Relaxed structures: Sn2SeS3

In Sn2SeS3, a fraction x of the Sn atoms was replaced by Hf. Every composition used one cell of 12 atoms with 4 of these sites, and the atoms and the lattice relaxed.

Sn2SeS3 (P-3m1), relaxed in r2SCAN+D3(BJ):
{"group": "P-3m1", "cell": {"a": 7.398, "c": 6.043}, "sites": [["S", "6i", 0.1667, 0.3335, 0.7604], ["Se", "2d", "1/3", "2/3", 0.2673], ["Sn", "1a", 0, 0, 0], ["Sn", "3e", 0, 0.5, 0]]}

Sn2SeS3 (P-3m1), relaxed in r2SCAN+rVV10:
{"group": "P-3m1", "cell": {"a": 7.402, "c": 6.052}, "sites": [["S", "6i", 0.1668, 0.3335, 0.2397], ["Se", "2d", "1/3", "2/3", 0.7327], ["Sn", "1a", 0, 0, 0], ["Sn", "3e", 0, 0.5, 0]]}

HfSn3Se2S6 (C2/m), relaxed in PBE+D3(BJ):
{"group": "C2/m", "cell": {"a": 12.822, "b": 7.388, "c": 5.89, "beta": 90.54}, "sites": [["Hf", "2a", 0, 0, 0], ["S", "4i", 0.1649, 0.5, 0.7539], ["S", "8j", 0.0824, 0.2459, 0.2494], ["Se", "4i", 0.1662, 0, 0.7199], ["Sn", "2b", 0, 0.5, 0], ["Sn", "4e", 0.25, 0.25, 0]]}

HfSn3Se2S6 (C2/m), relaxed in r2SCAN+rVV10:
{"group": "C2/m", "cell": {"a": 12.818, "b": 7.385, "c": 6.049, "beta": 90.48}, "sites": [["Hf", "2a", 0, 0, 0], ["S", "4i", 0.1653, 0.5, 0.7629], ["S", "8j", 0.0828, 0.2472, 0.2402], ["Se", "4i", 0.1667, 0, 0.7305], ["Sn", "2b", 0, 0.5, 0], ["Sn", "4e", 0.25, 0.25, 0]]}

HfSnSeS3 (C2/m), relaxed in PBE+D3(BJ) (doubtful: the result may have an error that comes from the set-up or the analysis):
{"group": "C2/m", "cell": {"a": 12.95, "b": 7.32, "c": 5.843, "beta": 92.04}, "sites": [["Hf", "2a", 0, 0, 0], ["Hf", "2b", 0, 0.5, 0], ["S", "4i", 0.1615, 0.5, 0.7536], ["S", "8j", 0.082, 0.2487, 0.2483], ["Se", "4i", 0.1642, 0, 0.7208], ["Sn", "4e", 0.25, 0.25, 0]]}

HfSnSeS3 (C2/m), relaxed in r2SCAN+rVV10 (doubtful: the result may have an error that comes from the set-up or the analysis):
{"group": "C2/m", "cell": {"a": 12.924, "b": 7.336, "c": 6.024, "beta": 91.76}, "sites": [["Hf", "2a", 0, 0, 0], ["Hf", "2b", 0, 0.5, 0], ["S", "4i", 0.1636, 0.5, 0.7629], ["S", "8j", 0.0823, 0.2488, 0.2387], ["Se", "4i", 0.1659, 0, 0.7321], ["Sn", "4e", 0.25, 0.25, 0]]}

Hf3SnSe2S6 (C2/m), relaxed in r2SCAN+rVV10 (doubtful: the result may have an error that comes from the set-up or the analysis):
{"group": "C2/m", "cell": {"a": 12.688, "b": 7.396, "c": 6.022, "beta": 90.61}, "sites": [["Hf", "2a", 0, 0, 0], ["Hf", "4e", 0.25, 0.25, 0], ["S", "4i", 0.1692, 0, 0.2349], ["S", "8j", 0.0835, 0.2459, 0.7622], ["Se", "4i", 0.167, 0.5, 0.2695], ["Sn", "2b", 0, 0.5, 0]]}

Hf2SeS3 (P-3m1), relaxed in PBE+D3(BJ):
{"group": "P-3m1", "cell": {"a": 7.265, "c": 5.876}, "sites": [["Hf", "1a", 0, 0, 0], ["Hf", "3e", 0, 0.5, 0], ["S", "6i", 0.1668, 0.3337, 0.2451], ["Se", "2d", "1/3", "2/3", 0.7215]]}

Hf2SeS3 (P-3m1), relaxed in r2SCAN+rVV10:
{"group": "P-3m1", "cell": {"a": 7.318, "c": 5.992}, "sites": [["Hf", "1a", 0, 0, 0], ["Hf", "3e", 0, 0.5, 0], ["S", "6i", 0.1669, 0.3339, 0.237], ["Se", "2d", "1/3", "2/3", 0.7306]]}
